Relaxed structures: Cr3Si

Films of Cr3Si with (110) faces were cut to different thicknesses. Each has the bulk's composition, and bare surfaces. The in-plane lattice was held at the bulk's, and all atoms relaxed.

The (110) surface of Cr3Si (Fm-3m), 4.0 Å film, spin-polarized, relaxed in PBEsol (Quantum ESPRESSO) (doubtful):
8
Lattice="3.9906 0 0 0 5.6435 0 0 0 14.994" pbc="T T F"
Si 1.995 2.822 6.365
Cr 0 1.416 6.517
Cr 0 4.227 6.517
Cr 1.995 0 6.655
Cr 0 2.822 8.339
Cr 1.995 1.406 8.477
Cr 1.995 4.238 8.477
Si 0 0 8.629

The (110) surface of Cr3Si (Fm-3m), 6.0 Å film, spin-polarized, relaxed in PBEsol (Quantum ESPRESSO) (doubtful):
12
Lattice="3.9906 0 0 0 5.6435 0 0 0 16.9881" pbc="T T F"
Si 1.995 2.822 6.359
Cr 0 1.412 6.484
Cr 0 4.231 6.484
Cr 1.995 0 6.642
Si 0 0 8.494
Cr 1.995 1.438 8.494
Cr 0 2.822 8.494
Cr 1.995 4.206 8.494
Cr 1.995 0 10.346
Cr 0 1.412 10.504
Cr 0 4.231 10.504
Si 1.995 2.822 10.629

The (110) surface of Cr3Si (Fm-3m), 8.0 Å film, spin-polarized, relaxed in PBEsol (Quantum ESPRESSO) (doubtful):
16
Lattice="3.9906 0 0 0 5.6435 0 0 0 18.9821" pbc="T T F"
Si 1.995 2.822 6.382
Cr 0 1.406 6.479
Cr 0 4.237 6.479
Cr 1.995 0 6.689
Si 0 0 8.494
Cr 1.995 1.434 8.483
Cr 0 2.822 8.469
Cr 1.995 4.21 8.483
Cr 1.995 0 10.513
Cr 0 1.388 10.499
Si 1.995 2.822 10.488
Cr 0 4.256 10.499
Cr 0 2.822 12.293
Cr 1.995 1.415 12.504
Cr 1.995 4.228 12.504
Si 0 0 12.6
